Relaxed structures: As2SO2

Biaxial strain was applied to As2SO2 in the (001) plane. Positive strain is tensile. Indices refer to the conventional cell of the ordered crystal (C2). The atoms and the rest of the lattice relaxed, so that the only stress is the imposed one.

As2SO2 (C2), unstable to distortion according to a learned potential, relaxed in HSE06+D3 (VASP):
{"group": "C2", "cell": {"a": 9.996, "b": 4.465, "c": 5.053, "beta": 115.8}, "sites": [["As", "4c", 0.2102, 0.8112, 0.6765], ["O", "4c", 0.1823, 0.9951, 0.338], ["S", "2b", 0, 0.5354, 0.5]]}

As2SO2 (C2), unstable to distortion according to a learned potential, relaxed in rev-vdW-DF2 (VASP):
{"group": "C2", "cell": {"a": 10.217, "b": 4.317, "c": 4.922, "beta": 118.16}, "sites": [["As", "4c", 0.2098, 0.8223, 0.6839], ["O", "4c", 0.1764, 0.992, 0.312], ["S", "2b", 0, 0.5194, 0.5]]}

As2SO2 (C2), +1.5% biaxial strain in the (001) plane, relaxed in HSE06+D3 (VASP):
{"group": "C2", "cell": {"a": 10.146, "b": 4.531, "c": 5.05, "beta": 116.2}, "sites": [["As", "4c", 0.2107, 0.8084, 0.6759], ["O", "4c", 0.1852, 0.9943, 0.3402], ["S", "2b", 0, 0.5424, 0.5]]}

As2SO2 (C2), +1.5% biaxial strain in the (001) plane, relaxed in rev-vdW-DF2 (VASP):
{"group": "C2", "cell": {"a": 10.323, "b": 4.382, "c": 4.906, "beta": 118.06}, "sites": [["As", "4c", 0.2101, 0.7667, 0.737], ["O", "4c", 0.1792, 0.5949, 0.0454], ["S", "2b", 0, 0.0603, 0.5]]}

As2SO2 (C2), +1.5% biaxial strain in the (001) plane, relaxed in r2SCAN+D3(BJ) (VASP):
{"group": "C2", "cell": {"a": 10.22, "b": 4.404, "c": 4.912, "beta": 117.65}, "sites": [["As", "4c", 0.2107, 0.2285, 0.1817], ["O", "4c", 0.1817, 0.4066, 0.8247], ["S", "2a", 0, 0.9462, 0]]}

As2SO2 (C2), +3% biaxial strain in the (001) plane, relaxed in HSE06+D3 (VASP):
{"group": "C2", "cell": {"a": 10.296, "b": 4.598, "c": 5.051, "beta": 116.64}, "sites": [["As", "4c", 0.2114, 0.2194, 0.1753], ["O", "4c", 0.1881, 0.4072, 0.8428], ["S", "2a", 0, 0.9632, 0]]}

As2SO2 (C2), +3% biaxial strain in the (001) plane, relaxed in rev-vdW-DF2 (VASP):
{"group": "C2", "cell": {"a": 10.329, "b": 4.447, "c": 4.891, "beta": 116.97}, "sites": [["As", "4c", 0.2106, 0.7694, 0.7384], ["O", "4c", 0.1819, 0.5957, 0.0498], ["S", "2b", 0, 0.0534, 0.5]]}

As2SO2 (C2), +3% biaxial strain in the (001) plane, relaxed in r2SCAN+D3(BJ) (VASP):
{"group": "C2", "cell": {"a": 10.371, "b": 4.469, "c": 4.903, "beta": 118.08}, "sites": [["As", "4c", 0.2113, 0.2259, 0.1813], ["O", "4c", 0.1846, 0.4056, 0.8263], ["S", "2a", 0, 0.9535, 0]]}

As2SO2 (C2), +4.5% biaxial strain in the (001) plane, relaxed in HSE06+D3 (VASP):
{"group": "C2", "cell": {"a": 10.446, "b": 4.665, "c": 5.049, "beta": 117.14}, "sites": [["As", "4c", 0.2122, 0.2167, 0.1751], ["O", "4c", 0.191, 0.4062, 0.8455], ["S", "2a", 0, 0.9706, 0]]}

As2SO2 (C2), +4.5% biaxial strain in the (001) plane, relaxed in rev-vdW-DF2 (VASP):
{"group": "C2", "cell": {"a": 10.329, "b": 4.512, "c": 4.878, "beta": 115.85}, "sites": [["As", "4c", 0.2113, 0.772, 0.7399], ["O", "4c", 0.1847, 0.5967, 0.0541], ["S", "2b", 0, 0.0461, 0.5]]}

As2SO2 (C2), +4.5% biaxial strain in the (001) plane, relaxed in r2SCAN+D3(BJ) (VASP):
{"group": "C2", "cell": {"a": 10.398, "b": 4.534, "c": 4.894, "beta": 117.25}, "sites": [["As", "4c", 0.212, 0.7767, 0.7429], ["O", "4c", 0.1875, 0.5957, 0.0469], ["S", "2b", 0, 0.0389, 0.5]]}

As2SO2 (C2), +4.5% biaxial strain in the (001) plane, other dimensions held, relaxed in HSE06+D3 (VASP):
{"group": "C2", "cell": {"a": 10.447, "b": 4.665, "c": 5.1, "beta": 116.86}, "sites": [["As", "4c", 0.2118, 0.2167, 0.1731], ["O", "4c", 0.1915, 0.406, 0.8474], ["S", "2a", 0, 0.971, 0]]}

As2SO2 (C2), +4.5% biaxial strain in the (001) plane, other dimensions held, relaxed in rev-vdW-DF2 (VASP):
{"group": "C2", "cell": {"a": 10.452, "b": 4.512, "c": 4.973, "beta": 116.93}, "sites": [["As", "4c", 0.2113, 0.7721, 0.743], ["O", "4c", 0.1853, 0.5972, 0.051], ["S", "2b", 0, 0.0449, 0.5]]}

As2SO2 (C2), +4.5% biaxial strain in the (001) plane, other dimensions held, relaxed in r2SCAN+D3(BJ) (VASP):
{"group": "C2", "cell": {"a": 10.504, "b": 4.534, "c": 4.971, "beta": 118.12}, "sites": [["As", "4c", 0.2119, 0.7766, 0.7454], ["O", "4c", 0.1882, 0.5961, 0.0449], ["S", "2b", 0, 0.0381, 0.5]]}
